Relaxed structures: Sb

The outermost plane of Sb on both faces of a (0001) film of Sb was replaced by As, Sn or Bi. The film has 4 atoms in its cell. They relaxed, at the in-plane lattice that an earlier step gave it.

A (0001) film of Sb, about 7 Å thick, with Sn for the outermost Sb, relaxed in PBEsol (GPAW):
4
Lattice="4.3112 0 0 -2.1556 3.7336 0 0 0 18.2192" pbc="T T F"
Sn 0 0 6.508
Sb 0 2.489 7.926
Sb 2.156 1.245 10.293
Sn 0 0 11.711
